Relaxed structures: Si2CGe

Biaxial strain was applied to Si2CGe in the (001) plane. Positive strain is tensile. Indices refer to the conventional cell of the ordered crystal (Pmn21). The atoms and the rest of the lattice relaxed, so that the only stress is the imposed one.

Si2CGe (Pmn21), relaxed in TPSS (VASP):
{"group": "Pmn2_1", "cell": {"a": 3.408, "b": 7.175, "c": 4.89}, "sites": [["C", "2a", 0, 0.0925, 0.9952], ["Ge", "2a", 0, 0.6367, 0.9876], ["Si", "2a", 0, 0.3276, 0.81], ["Si", "2a", 0, 0.9096, 0.7072]]}

Si2CGe (Pmn21), -0.75% biaxial strain in the (001) plane, relaxed in PBEsol (GPAW):
{"group": "Pmn2_1", "cell": {"a": 3.353, "b": 7.123, "c": 4.908}, "sites": [["C", "2a", 0, 0.0922, 0.9956], ["Ge", "2a", 0, 0.6374, 0.9853], ["Si", "2a", 0, 0.3282, 0.8124], ["Si", "2a", 0, 0.9101, 0.7068]]}

Si2CGe (Pmn21), -0.75% biaxial strain in the (001) plane, relaxed in TPSS (VASP):
{"group": "Pmn2_1", "cell": {"a": 3.387, "b": 7.116, "c": 4.919}, "sites": [["C", "2a", 0, 0.0918, 0.9955], ["Ge", "2a", 0, 0.637, 0.9878], ["Si", "2a", 0, 0.3275, 0.8101], ["Si", "2a", 0, 0.9095, 0.7066]]}

Si2CGe (Pmn21), +0.75% biaxial strain in the (001) plane, relaxed in PBEsol (GPAW):
{"group": "Pmn2_1", "cell": {"a": 3.403, "b": 7.231, "c": 4.845}, "sites": [["C", "2a", 0, 0.0934, 0.9953], ["Ge", "2a", 0, 0.6367, 0.9854], ["Si", "2a", 0, 0.3282, 0.8115], ["Si", "2a", 0, 0.9099, 0.7078]]}

Si2CGe (Pmn21), +0.75% biaxial strain in the (001) plane, relaxed in TPSS (VASP):
{"group": "Pmn2_1", "cell": {"a": 3.438, "b": 7.223, "c": 4.861}, "sites": [["C", "2a", 0, 0.093, 0.995], ["Ge", "2a", 0, 0.6364, 0.9881], ["Si", "2a", 0, 0.3275, 0.8093], ["Si", "2a", 0, 0.9094, 0.7076]]}

Si2CGe (Pmn21), +1.5% biaxial strain in the (001) plane, relaxed in PBEsol (GPAW):
{"group": "Pmn2_1", "cell": {"a": 3.429, "b": 7.284, "c": 4.814}, "sites": [["C", "2a", 0, 0.0939, 0.9951], ["Ge", "2a", 0, 0.6364, 0.9855], ["Si", "2a", 0, 0.3281, 0.8111], ["Si", "2a", 0, 0.9098, 0.7082]]}

Si2CGe (Pmn21), +1.5% biaxial strain in the (001) plane, relaxed in TPSS (VASP):
{"group": "Pmn2_1", "cell": {"a": 3.463, "b": 7.277, "c": 4.831}, "sites": [["C", "2a", 0, 0.0936, 0.9948], ["Ge", "2a", 0, 0.6362, 0.9882], ["Si", "2a", 0, 0.3275, 0.809], ["Si", "2a", 0, 0.9095, 0.708]]}

Si2CGe (Pmn21), +1.5% biaxial strain in the (001) plane, other dimensions held, relaxed in PBEsol (GPAW):
{"group": "Pmn2_1", "cell": {"a": 3.429, "b": 7.284, "c": 4.875}, "sites": [["C", "2a", 0, 0.0941, 0.9946], ["Ge", "2a", 0, 0.6368, 0.9867], ["Si", "2a", 0, 0.3284, 0.8103], ["Si", "2a", 0, 0.9098, 0.7084]]}

Si2CGe (Pmn21), +1.5% biaxial strain in the (001) plane, other dimensions held, relaxed in TPSS (VASP):
{"group": "Pmn2_1", "cell": {"a": 3.463, "b": 7.277, "c": 4.891}, "sites": [["C", "2a", 0, 0.0937, 0.9942], ["Ge", "2a", 0, 0.6365, 0.9893], ["Si", "2a", 0, 0.3278, 0.8083], ["Si", "2a", 0, 0.9094, 0.7082]]}
